Relaxed structures: As2S5

In As2S5, one S atom in 30 (next to 2 As) was replaced by Cl or Se. All runs used one cell of 42 atoms, in which the atoms and the lattice relaxed.

As2S5 (Fdd2), relaxed in PBEsol:
{"group": "Fdd2", "cell": {"a": 10.55, "b": 22.461, "c": 6.433}, "sites": [["As", "16b", 0.0816, 0.0627, 0.0036], ["S", "8a", 0, 0, 0.2464], ["S", "16b", 0.015, 0.1525, 0.134], ["S", "16b", 0.0827, 0.4457, 0.2553]]}

As2S5 (Fdd2), relaxed in PBE0:
{"group": "Fdd2", "cell": {"a": 11.473, "b": 23.007, "c": 6.945}, "sites": [["As", "16b", 0.0844, 0.4407, 0.5053], ["S", "8a", 0, 0, 0.7859], ["S", "16b", 0.0491, 0.3556, 0.3549], ["S", "16b", 0.0654, 0.0624, 0.2306]]}

Cl substituting for S (next to 2 As) in As2S5 (Fdd2), 1 in 30, spin-polarized, relaxed in PBEsol (doubtful: the result may have an error that comes from the set-up or the analysis):
42
Lattice="-10.5595 0.063 -0.0566 -5.2287 0.0215 9.8105 5.2165 11.2987 0.0166" pbc="T T T"
As -0.843 1.406 0.002
S -7.743 5.705 0.052
S -8.068 2.348 0.548
S 2.815 9.06 1.006
Cl -4.648 0.542 1.31
S -9.598 1.319 1.453
As -8.72 4.313 1.544
S -6.088 10.131 1.614
As -6.963 7.106 1.667
S -5.365 3.599 2.293
As -5.953 1.488 2.83
S 0.248 7.729 2.787
S -7.042 4.344 3.214
S -8.626 6.74 3.295
S -2.603 5.642 3.404
As 0.926 9.67 3.712
S -2.483 9.013 3.935
S -2.827 2.271 4.1
S -4.526 1.267 4.665
S -5.558 11.347 4.829
As -3.565 4.275 4.936
S -1.016 10.122 4.86
As -1.852 7.082 4.989
S -5.253 7.918 5.522
S -10.825 3.548 5.662
As -4.551 9.953 6.323
As -11.488 1.482 6.438
S -8.065 5.738 6.541
S -3.704 6.961 6.468
S -1.877 4.421 6.575
S -8.104 2.317 7.132
S -7.822 9.147 7.276
S -9.671 1.25 7.917
S -6.174 10.103 8.036
As -8.823 4.258 8.096
As -7.122 7.113 8.078
S -0.051 11.302 8.247
S -5.455 3.441 8.904
S -10.411 7.923 8.958
S -7.074 4.439 9.675
S -8.787 6.946 9.744
As -9.683 9.962 9.726

Cl substituting for S (next to 2 As) in As2S5 (Fdd2), 1 in 30, spin-polarized, relaxed in PBE0 (doubtful: the result may have an error that comes from the set-up or the analysis):
42
Lattice="-11.339 0.0854 -0.1082 -5.5717 -0.0447 10.637 5.5802 11.6369 -0.0475" pbc="T T T"
As -4.844 10.384 0.007
As -1.029 1.425 0.123
S -8.49 5.929 0.394
S -9.086 2.649 0.658
S 3.302 9.126 1.064
Cl -4.842 0.49 1.321
S -10.614 1.611 1.539
S -6.475 10.318 1.664
As -7.369 7.252 1.845
As -9.271 4.497 1.945
S -5.918 3.472 2.038
As -6.303 1.374 2.701
S -7.361 4.252 3.245
S 0.728 7.711 3.255
S -8.756 7.126 3.687
S -2.812 5.633 3.774
S -2.308 8.857 3.904
As 1.03 9.796 4.009
S -3.34 2.365 4.241
S -5.063 1.349 4.637
S -1.044 10.143 4.873
As -3.934 4.309 5.214
As -2.074 7.121 5.311
S -11.493 0.196 5.443
S -5.342 8.508 5.671
S -12.055 3.534 6.112
S -3.973 7.351 6.649
As -4.825 10.4 6.778
S -2.417 4.309 6.961
As -12.349 1.51 7.08
S -8.528 5.971 7.338
S -9.069 2.677 7.593
S -8.001 9.272 7.824
S -10.515 1.548 8.495
S -6.37 10.283 8.518
As -9.453 4.525 8.814
As -7.553 7.323 8.866
S -0.117 11.563 9.227
S -6.218 3.256 9.569
S -10.823 8.353 9.644
S -7.731 4.366 10.377
S -9.233 7.367 10.468

Se substituting for S (next to 2 As) in As2S5 (Fdd2), 1 in 30, relaxed in PBEsol:
42
Lattice="-10.5552 0.0245 0 -5.2776 0.0122 9.6875 5.2532 11.2493 0" pbc="T T T"
S -7.929 5.649 0.04
S -8.087 2.233 0.768
S 2.785 9.041 0.768
Se -5.278 0.012 1.528
S -9.693 1.251 1.586
As -8.798 4.249 1.604
As -7.059 7.049 1.604
S -6.164 10.047 1.586
S -5.464 3.472 2.407
S 0.162 7.801 2.407
As -6.16 1.458 3.237
S -7.079 4.451 3.213
S -8.778 6.848 3.213
As 0.858 9.816 3.237
S -2.651 5.637 3.266
S -2.813 2.218 3.97
S -2.489 9.056 3.97
S -10.555 0.024 4.833
S -4.412 1.237 4.803
As -3.508 4.228 4.829
As -1.794 7.045 4.829
S -0.89 10.037 4.803
S -10.72 3.464 5.575
S -5.137 7.835 5.575
As -11.42 1.436 6.392
S -1.767 4.403 6.42
S -3.535 6.87 6.42
As -4.437 9.862 6.392
S -7.929 5.649 6.494
S -8.082 2.228 7.202
S -7.775 9.07 7.202
S -9.697 1.245 7.999
S -6.16 10.054 7.999
S -5.278 0.012 8.111
As -8.787 4.237 8.053
As -7.07 7.061 8.053
S -5.452 3.441 8.834
S -10.406 7.857 8.834
As -6.144 1.419 9.673
S -7.059 4.418 9.655
S -8.798 6.881 9.655
As -9.713 9.879 9.673

Se substituting for S (next to 2 As) in As2S5 (Fdd2), 1 in 30, relaxed in PBE0:
42
Lattice="-11.4553 0.027 0 -5.7276 0.0135 10.4291 5.6991 11.523 0" pbc="T T T"
As -0.968 1.368 0.058
As -4.788 10.182 0.058
S -8.606 5.789 0.269
S -9.153 2.466 0.764
S 3.397 9.084 0.764
S -10.71 1.466 1.627
S -6.502 10.111 1.627
Se -5.728 0.014 1.84
As -9.576 4.428 1.794
As -7.635 7.149 1.794
S -6.302 3.398 2.506
S 0.546 8.152 2.506
S -7.868 4.382 3.37
S -9.344 7.195 3.37
As -6.711 1.427 3.512
As 0.955 10.123 3.512
S -2.878 5.775 3.719
S -3.422 2.45 4.184
S -2.334 9.1 4.184
S -4.972 1.444 5.052
S -0.784 10.106 5.052
As -3.834 4.399 5.24
As -1.922 7.151 5.24
S -11.455 0.027 5.44
S -12.015 3.36 5.928
S -5.197 8.217 5.928
S -2.114 4.327 6.803
S -3.642 7.223 6.803
As -12.424 1.397 6.961
As -4.787 10.181 6.961
S -8.606 5.789 7.219
S -9.155 2.467 7.681
S -8.056 9.11 7.681
S -10.713 1.459 8.534
S -6.499 10.118 8.534
As -9.565 4.415 8.74
As -7.646 7.162 8.74
S -5.728 0.014 8.965
S -6.293 3.34 9.44
S -10.919 8.237 9.44
S -7.848 4.341 10.306
S -9.363 7.236 10.306

Se substituting for S (next to 2 As) in As2S5 (Fdd2), 1 in 30, relaxed in HSE06:
42
Lattice="-11.4683 0.0269 0 -5.7342 0.0135 10.4144 5.7057 11.5175 0" pbc="T T T"
As -0.968 1.367 0.058
As -4.794 10.178 0.058
S -8.615 5.786 0.264
S -9.162 2.461 0.763
S 3.399 9.083 0.763
S -10.72 1.461 1.627
S -6.511 10.11 1.627
Se -5.734 0.013 1.833
As -9.586 4.427 1.792
As -7.645 7.145 1.792
S -6.308 3.399 2.503
S 0.545 8.145 2.503
S -7.874 4.384 3.368
S -9.357 7.188 3.368
As -6.717 1.425 3.508
As 0.955 10.119 3.508
S -2.881 5.772 3.709
S -3.425 2.445 4.179
S -2.338 9.099 4.179
S -4.976 1.44 5.047
S -0.787 10.105 5.047
As -3.837 4.398 5.233
As -1.926 7.147 5.233
S -11.468 0.027 5.427
S -12.027 3.362 5.919
S -5.204 8.21 5.919
S -2.113 4.329 6.796
S -3.649 7.216 6.796
As -12.437 1.395 6.95
As -4.794 10.176 6.95
S -8.615 5.786 7.204
S -9.164 2.462 7.67
S -8.067 9.109 7.67
S -10.722 1.454 8.523
S -6.509 10.117 8.523
As -9.575 4.413 8.727
As -7.656 7.158 8.727
S -5.734 0.013 8.947
S -6.298 3.342 9.427
S -10.933 8.23 9.427
S -7.855 4.343 10.293
S -9.376 7.229 10.293
